Relaxed structures: InGa2Al5N8

In InGa2Al5N8, one Al atom in 10 (site 2 of 2) was replaced by Cd, Sn or Hg. All runs used one cell of 32 atoms, in which the atoms and the lattice relaxed.

Cd substituting for Al (site 2 of 2) in InGa2Al5N8 (P-42m), 1 in 10, relaxed in PBE (VASP):
{"group": "I-4m2", "cell": {"a": 6.428, "c": 18.348}, "sites": [["Al", "2c", 0, 0.5, 0.25], ["Al", "16j", 0.2449, 0.2549, 0.3732], ["Cd", "2d", 0, 0.5, 0.75], ["Ga", "2a", 0, 0, 0], ["Ga", "2b", 0, 0, 0.5], ["Ga", "4e", 0, 0, 0.2504], ["In", "4f", 0, 0.5, 0.5046], ["N", "8i", 0, 0.2286, 0.8215], ["N", "8i", 0, 0.2298, 0.5722], ["N", "8i", 0, 0.2411, 0.0674], ["N", "8i", 0, 0.2594, 0.312]]}

Sn substituting for Al (site 2 of 2) in InGa2Al5N8 (P-42m), 1 in 10, relaxed in PBE (VASP):
{"group": "I-4m2", "cell": {"a": 6.469, "c": 18.236}, "sites": [["Al", "2c", 0, 0.5, 0.25], ["Al", "16j", 0.2441, 0.2541, 0.3735], ["Ga", "2a", 0, 0, 0], ["Ga", "2b", 0, 0, 0.5], ["Ga", "4e", 0, 0, 0.2513], ["In", "4f", 0, 0.5, 0.5032], ["N", "8i", 0, 0.2314, 0.5724], ["N", "8i", 0, 0.2376, 0.069], ["N", "8i", 0, 0.2394, 0.8179], ["N", "8i", 0, 0.26, 0.3121], ["Sn", "2d", 0, 0.5, 0.75]]}

Hg substituting for Al (site 2 of 2) in InGa2Al5N8 (P-42m), 1 in 10, relaxed in PBE (VASP):
{"group": "I-4m2", "cell": {"a": 6.437, "c": 18.359}, "sites": [["Al", "2c", 0, 0.5, 0.25], ["Al", "16j", 0.244, 0.255, 0.3735], ["Ga", "2a", 0, 0, 0], ["Ga", "2b", 0, 0, 0.5], ["Ga", "4e", 0, 0, 0.2507], ["Hg", "2d", 0, 0.5, 0.75], ["In", "4f", 0, 0.5, 0.505], ["N", "8i", 0, 0.2245, 0.8226], ["N", "8i", 0, 0.2295, 0.5723], ["N", "8i", 0, 0.2418, 0.0671], ["N", "8i", 0, 0.2595, 0.3119]]}
